Relaxed structures: Sn3N4

One point defect at a time was put into Sn3N4: Sn vacancy (6-fold site); N interstitial. The perfect cell has 28 atoms. Its lattice was held, and the atoms relaxed.

A neutral Sn vacancy (6-fold site) in Sn3N4 (Fd-3m), 28-atom cell, spin-polarized, relaxed in PBEsol (VASP):
{"group": "P2/m", "cell": {"a": 6.395, "b": 6.395, "c": 9.044, "beta": 90.0}, "sites": [["N", "2m", 0.0141, 0, 0.258], ["N", "2m", 0.4738, 0, 0.2417], ["N", "2n", 0.0109, 0.5, 0.2585], ["N", "2n", 0.4732, 0.5, 0.2614], ["N", "4o", 0.2506, 0.2687, 0.4889], ["N", "4o", 0.271, 0.2444, 0.0082], ["Sn", "1d", 0.5, 0, 0], ["Sn", "1f", 0, 0.5, 0.5], ["Sn", "1h", 0.5, 0.5, 0.5], ["Sn", "2m", 0.2598, 0, 0.6215], ["Sn", "2n", 0.2603, 0.5, 0.8706], ["Sn", "4o", 0.2364, 0.2479, 0.2431]]}

A neutral N interstitial in Sn3N4 (Fd-3m), 28-atom cell, spin-polarized, relaxed in PBEsol (VASP):
29
Lattice="-3.1976 -3.1976 -4.5222 -3.1976 -3.1976 4.5222 -6.3953 6.3953 0" pbc="T T T"
Sn -4.793 -3.137 -3.428
N -6.381 -1.675 -3.239
N -6.382 1.711 -3.23
Sn -3.197 -0.037 -2.218
N -8.149 0.477 -1.48
N -7.82 -3.27 -1.178
N -4.844 -3.245 -1.227
N -7.846 3.271 -1.223
Sn -6.375 1.656 -1.091
N -4.879 3.228 -1.12
Sn -6.279 -1.708 -1.005
N -4.942 -0.002 -0.997
N -8.139 -0.636 -0.77
Sn -9.53 -3.153 0.041
Sn -9.551 3.183 -0.022
N -6.423 5.03 0.923
N -6.358 -4.899 1.045
N -6.423 1.446 1.032
Sn -11.15 0.007 1.106
N -6.295 -1.526 1.158
N -3.149 -1.48 1.187
Sn -4.748 0.02 1.181
N -9.527 1.463 1.177
Sn -7.908 -0.083 1.291
Sn -6.651 3.293 1.979
Sn -9.612 1.656 3.329
Sn -3.181 -1.622 3.366
N -8.115 3.204 3.429
N -4.695 -3.173 3.456
